Relaxed structures: Ga8Te3Se4S

In Ga8Te3Se4S, one Se atom in 8 (site 3 of 4) was replaced by P, As or Bi. All runs used one cell of 32 atoms, in which the atoms and the lattice relaxed.

Ga8Te3Se4S (P1), relaxed in HSE06+D3(BJ):
32
Lattice="1.281 -3.8234 -6.489 -1.2822 -3.8213 6.4875 -15.0307 -1.9148 -6.3456" pbc="T T T"
Te -12.629 -5.74 -10.385
Ga -11.709 -5.739 -7.961
Ga -9.333 -5.74 -7.486
Te -13.236 -7.65 -7.111
Te -13.235 -3.828 -7.11
Se -5.288 -5.731 -6.65
Se -8.471 -3.829 -6.178
Ga -4.412 -3.821 -5.334
Ga -2.013 -3.821 -4.927
Ga -12.344 -7.65 -4.68
Ga -12.344 -3.828 -4.68
Ga -9.968 -7.651 -4.218
Ga -9.968 -3.828 -4.217
Te -13.911 -5.739 -3.897
S -5.772 -7.642 -3.391
S -5.771 -3.82 -3.391
Se -9.075 -5.74 -2.933
Se -9.074 -1.918 -2.932
Te -1.142 -3.821 -2.458
Ga -5.06 -5.731 -2.145
Ga -5.059 -1.909 -2.144
Ga -2.691 -5.732 -1.605
Ga -2.69 -1.91 -1.604
Ga -12.991 -5.738 -1.473
Ga -10.615 -5.739 -0.998
Se -6.57 -5.73 -0.162
Se -9.752 -3.828 0.311
Se -1.988 -5.731 0.73
Se -1.988 -1.909 0.731
Ga -5.694 -3.82 1.154
Ga -3.295 -3.82 1.561
Te -2.424 -3.82 4.03

P substituting for Se (site 3 of 4) in Ga8Te3Se4S (P1), 1 in 8, spin-polarized, relaxed in rVV10:
32
Lattice="1.3825 -3.9558 -6.7136 -1.3673 -3.9525 6.7147 -15.076 -1.947 -6.361" pbc="T T T"
Te -12.625 -5.914 -10.591
Ga -11.73 -5.904 -8.081
Ga -9.304 -5.903 -7.579
Te -13.267 -7.885 -7.205
Te -13.283 -3.931 -7.205
Se -5.247 -5.933 -6.84
Se -8.439 -3.925 -6.226
Ga -4.357 -3.959 -5.459
Ga -1.879 -4.079 -5.116
Ga -12.414 -7.883 -4.688
Ga -12.415 -3.929 -4.693
Ga -9.979 -7.882 -4.204
Ga -9.984 -3.927 -4.205
Te -13.999 -5.903 -3.875
S -5.761 -7.907 -3.462
S -5.768 -3.955 -3.462
Se -9.099 -5.902 -2.867
Se -9.107 -1.946 -2.867
Te -1.156 -3.932 -2.519
Ga -5.065 -5.928 -2.18
Ga -5.038 -1.974 -2.17
Ga -2.646 -5.927 -1.602
Ga -2.64 -1.971 -1.462
Ga -13.104 -5.907 -1.365
Ga -10.677 -5.905 -0.863
Se -6.606 -5.931 -0.116
Se -9.819 -3.922 0.487
Se -2.05 -5.926 0.81
P -2.002 -1.971 0.8
Ga -5.731 -3.944 1.255
Ga -3.254 -3.821 1.599
Te -2.53 -3.962 4.195

P substituting for Se (site 3 of 4) in Ga8Te3Se4S (P1), 1 in 8, spin-polarized, relaxed in r2SCAN+D3(BJ):
32
Lattice="1.3357 -3.8687 -6.5679 -1.3242 -3.8658 6.5685 -15.0407 -1.9116 -6.3164" pbc="T T T"
Te -12.589 -5.788 -10.425
Ga -11.708 -5.778 -7.972
Ga -9.33 -5.778 -7.487
Te -13.215 -7.716 -7.117
Te -13.231 -3.849 -7.116
Se -5.214 -5.804 -6.71
Se -8.484 -3.844 -6.167
Ga -4.343 -3.875 -5.366
Ga -1.916 -3.98 -5.025
Ga -12.37 -7.713 -4.656
Ga -12.37 -3.848 -4.661
Ga -9.987 -7.713 -4.186
Ga -9.99 -3.846 -4.188
Te -13.92 -5.777 -3.856
S -5.71 -7.737 -3.405
S -5.716 -3.868 -3.405
Se -9.123 -5.777 -2.881
Se -9.132 -1.909 -2.882
Te -1.196 -3.848 -2.491
Ga -5.024 -5.801 -2.151
Ga -5.004 -1.933 -2.142
Ga -2.655 -5.799 -1.589
Ga -2.652 -1.931 -1.466
Ga -13.037 -5.784 -1.403
Ga -10.658 -5.78 -0.918
Se -6.524 -5.802 -0.131
Se -9.82 -3.842 0.4
Se -2.073 -5.798 0.767
P -2.036 -1.93 0.755
Ga -5.672 -3.859 1.202
Ga -3.245 -3.751 1.544
Te -2.526 -3.878 4.078

P substituting for Se (site 3 of 4) in Ga8Te3Se4S (P1), 1 in 8, spin-polarized, relaxed in HSE06+D3(BJ):
32
Lattice="1.2775 -3.8375 -6.5233 -1.2842 -3.8397 6.5233 -14.6665 -1.9319 -6.3068" pbc="T T T"
Te -12.381 -5.77 -10.383
Ga -11.492 -5.759 -7.95
Ga -9.115 -5.763 -7.475
Te -12.983 -7.686 -7.086
Te -13 -3.845 -7.079
Se -5.142 -5.758 -6.657
Se -8.248 -3.849 -6.167
Ga -4.251 -3.849 -5.33
Ga -1.824 -3.946 -4.99
Ga -12.11 -3.847 -4.652
Ga -12.124 -7.683 -4.649
Ga -9.743 -7.685 -4.188
Ga -9.732 -3.849 -4.191
Te -13.667 -5.757 -3.86
S -5.616 -7.679 -3.381
S -5.617 -3.839 -3.381
Se -8.859 -5.769 -2.898
Se -8.859 -1.929 -2.899
Te -1.102 -3.829 -2.482
Ga -4.925 -5.759 -2.136
Ga -4.902 -1.922 -2.129
Ga -2.56 -5.762 -1.582
Ga -2.549 -1.928 -1.469
Ga -12.772 -5.775 -1.429
Ga -10.395 -5.772 -0.952
Se -6.4 -5.759 -0.12
Se -9.541 -3.85 0.355
P -1.903 -1.926 0.737
Se -1.935 -5.765 0.754
Ga -5.533 -3.831 1.192
Ga -3.103 -3.743 1.53
Te -2.39 -3.864 4.039

As substituting for Se (site 3 of 4) in Ga8Te3Se4S (P1), 1 in 8, spin-polarized, relaxed in rVV10:
32
Lattice="1.3858 -3.9681 -6.7359 -1.3718 -3.9644 6.7365 -15.0733 -1.9559 -6.3731" pbc="T T T"
Te -12.61 -5.932 -10.611
Ga -11.726 -5.926 -8.095
Ga -9.297 -5.925 -7.594
Te -13.263 -7.912 -7.218
Te -13.275 -3.945 -7.218
Se -5.245 -5.951 -6.859
Se -8.438 -3.94 -6.239
Ga -4.367 -3.968 -5.476
Ga -1.89 -4.062 -5.125
Ga -12.408 -7.909 -4.697
Ga -12.412 -3.943 -4.7
Ga -9.973 -7.909 -4.21
Ga -9.98 -3.942 -4.211
Te -13.988 -5.925 -3.873
S -5.771 -7.929 -3.473
S -5.778 -3.969 -3.473
Se -9.102 -5.923 -2.869
Se -9.11 -1.956 -2.869
Te -1.166 -3.943 -2.534
Ga -5.074 -5.946 -2.188
Ga -5.051 -1.98 -2.182
Ga -2.651 -5.945 -1.613
Ga -2.647 -1.978 -1.502
Ga -13.104 -5.927 -1.357
Ga -10.675 -5.926 -0.856
Se -6.615 -5.948 -0.118
Se -9.82 -3.937 0.496
Se -2.062 -5.944 0.807
As -1.894 -1.977 0.822
Ga -5.746 -3.958 1.26
Ga -3.269 -3.863 1.611
Te -2.543 -3.975 4.202

As substituting for Se (site 3 of 4) in Ga8Te3Se4S (P1), 1 in 8, spin-polarized, relaxed in r2SCAN+D3(BJ):
32
Lattice="1.3393 -3.8783 -6.5859 -1.3275 -3.8754 6.5866 -15.0392 -1.9158 -6.3258" pbc="T T T"
Te -12.577 -5.8 -10.441
Ga -11.704 -5.792 -7.982
Ga -9.325 -5.792 -7.497
Te -13.21 -7.735 -7.126
Te -13.226 -3.857 -7.125
Se -5.212 -5.819 -6.727
Se -8.483 -3.854 -6.176
Ga -4.35 -3.883 -5.381
Ga -1.925 -3.964 -5.032
Ga -12.366 -7.732 -4.662
Ga -12.369 -3.857 -4.666
Ga -9.983 -7.732 -4.189
Ga -9.988 -3.855 -4.191
Te -13.911 -5.793 -3.853
S -5.716 -7.754 -3.415
S -5.722 -3.879 -3.415
Se -9.127 -5.791 -2.881
Se -9.136 -1.914 -2.882
Te -1.204 -3.856 -2.504
Ga -5.029 -5.815 -2.159
Ga -5.014 -1.938 -2.152
Ga -2.658 -5.813 -1.598
Ga -2.658 -1.936 -1.5
Ga -13.035 -5.797 -1.395
Ga -10.656 -5.795 -0.91
Se -6.53 -5.816 -0.134
Se -9.822 -3.851 0.409
Se -2.082 -5.812 0.763
As -1.936 -1.935 0.775
Ga -5.683 -3.87 1.205
Ga -3.259 -3.787 1.555
Te -2.538 -3.889 4.083

Bi substituting for Se (site 3 of 4) in Ga8Te3Se4S (P1), 1 in 8, spin-polarized, relaxed in rVV10:
32
Lattice="1.3345 -3.978 -6.7077 -1.3335 -3.9756 6.7065 -15.4411 -1.9875 -6.5192" pbc="T T T"
Te -12.869 -5.946 -10.671
Ga -11.969 -5.975 -8.162
Ga -9.539 -5.967 -7.684
Te -13.551 -7.948 -7.316
Te -13.518 -3.973 -7.323
Se -5.472 -5.97 -6.865
Se -8.678 -3.971 -6.348
Ga -4.585 -3.972 -5.506
Ga -2.125 -4.007 -5.157
Ga -12.624 -7.95 -4.817
Ga -12.648 -3.971 -4.803
Ga -10.198 -7.95 -4.33
Ga -10.218 -3.972 -4.325
Te -14.201 -5.974 -3.965
S -5.977 -7.949 -3.5
S -5.98 -3.992 -3.501
Se -9.327 -5.958 -2.998
Se -9.323 -1.984 -2.998
Te -1.277 -3.956 -2.564
Ga -5.242 -5.968 -2.221
Ga -5.276 -1.993 -2.232
Ga -2.81 -5.969 -1.674
Ga -2.875 -1.994 -1.62
Ga -13.306 -5.947 -1.454
Ga -10.878 -5.956 -0.977
Se -6.804 -5.97 -0.175
Se -9.99 -3.972 0.359
Se -2.171 -5.969 0.748
Bi -1.622 -1.991 0.861
Ga -5.919 -3.987 1.2
Ga -3.458 -3.952 1.547
Te -2.612 -4.006 4.143

Bi substituting for Se (site 3 of 4) in Ga8Te3Se4S (P1), 1 in 8, spin-polarized, relaxed in r2SCAN+D3(BJ):
32
Lattice="1.2926 -3.8877 -6.5434 -1.294 -3.8876 6.5431 -15.4947 -1.9468 -6.4641" pbc="T T T"
Te -12.892 -5.82 -10.483
Ga -12.002 -5.843 -8.034
Ga -9.622 -5.837 -7.569
Te -13.552 -7.775 -7.212
Te -13.522 -3.888 -7.217
Se -5.472 -5.834 -6.727
Se -8.775 -3.887 -6.269
Ga -4.595 -3.885 -5.407
Ga -2.186 -3.909 -5.068
Ga -12.643 -7.776 -4.77
Ga -12.661 -3.887 -4.759
Ga -10.266 -7.777 -4.297
Ga -10.28 -3.888 -4.294
Te -14.184 -5.841 -3.941
S -5.957 -7.772 -3.443
S -5.957 -3.898 -3.444
Se -9.407 -5.831 -3.001
Se -9.404 -1.946 -3.001
Te -1.349 -3.869 -2.529
Ga -5.237 -5.834 -2.196
Ga -5.269 -1.947 -2.201
Ga -2.858 -5.834 -1.661
Ga -2.915 -1.947 -1.614
Ga -13.297 -5.821 -1.491
Ga -10.918 -5.828 -1.026
Se -6.758 -5.835 -0.198
Se -10.05 -3.889 0.276
Se -2.221 -5.834 0.7
Bi -1.673 -1.946 0.82
Ga -5.889 -3.896 1.136
Ga -3.479 -3.868 1.473
Te -2.644 -3.914 4.014
